Relaxed structures: RuSn2

In RuSn2, one Ru atom in 8 was replaced by Pd, Ir or Pt. All runs used one cell of 24 atoms, in which the atoms and the lattice relaxed.

Ir substituting for Ru in RuSn2 (I4/mcm), 1 in 8, relaxed in r2SCAN (VASP):
{"group": "I422", "cell": {"a": 9.044, "c": 11.538}, "sites": [["Ir", "2b", 0, 0, 0.5], ["Ru", "2a", 0, 0, 0], ["Ru", "4c", 0, 0.5, 0], ["Ru", "4d", 0, 0.5, 0.25], ["Ru", "4e", 0, 0, 0.2511], ["Sn", "16k", 0.0872, 0.2499, 0.8754], ["Sn", "16k", 0.0872, 0.2513, 0.3741]]}

Ir substituting for Ru in RuSn2 (I4/mcm), 1 in 8, relaxed in PBEsol (VASP):
{"group": "I422", "cell": {"a": 9.002, "c": 11.417}, "sites": [["Ir", "2b", 0, 0, 0.5], ["Ru", "2a", 0, 0, 0], ["Ru", "4c", 0, 0.5, 0], ["Ru", "4d", 0, 0.5, 0.25], ["Ru", "4e", 0, 0, 0.2511], ["Sn", "16k", 0.0874, 0.2499, 0.8754], ["Sn", "16k", 0.0877, 0.2514, 0.3741]]}

Pt substituting for Ru in RuSn2 (I4/mcm), 1 in 8, relaxed in r2SCAN (VASP):
{"group": "I422", "cell": {"a": 9.074, "c": 11.518}, "sites": [["Pt", "2b", 0, 0, 0.5], ["Ru", "2a", 0, 0, 0], ["Ru", "4c", 0, 0.5, 0], ["Ru", "4d", 0, 0.5, 0.25], ["Ru", "4e", 0, 0, 0.2532], ["Sn", "16k", 0.0878, 0.2546, 0.3721], ["Sn", "16k", 0.0881, 0.2497, 0.8757]]}
